Relaxed structures: TaC

One point defect at a time was put into TaC: C vacancy; Ta vacancy; C interstitial. The perfect cell has 32 atoms. Its lattice was held, and the atoms relaxed.

A neutral C interstitial in TaC (Fm-3m), 32-atom cell, relaxed in PBE (VASP):
{"group": "Fmm2", "cell": {"a": 12.668, "b": 12.668, "c": 8.958}, "sites": [["C", "4a", 0, 0, 0.9425], ["C", "8c", 0, 0.1255, 0.6231], ["C", "8c", 0, 0.1339, 0.1321], ["C", "8d", 0.1088, 0, 0.8736], ["C", "8d", 0.1275, 0, 0.3744], ["C", "16e", 0.1288, 0.2434, 0.3724], ["C", "16e", 0.2495, 0.1237, 0.1238], ["Ta", "8c", 0, 0.1189, 0.3809], ["Ta", "8c", 0, 0.1506, 0.8597], ["Ta", "8d", 0.1197, 0, 0.1284], ["Ta", "8d", 0.1296, 0, 0.6231], ["Ta", "16e", 0.1269, 0.2468, 0.1224], ["Ta", "16e", 0.2494, 0.1237, 0.3735]]}
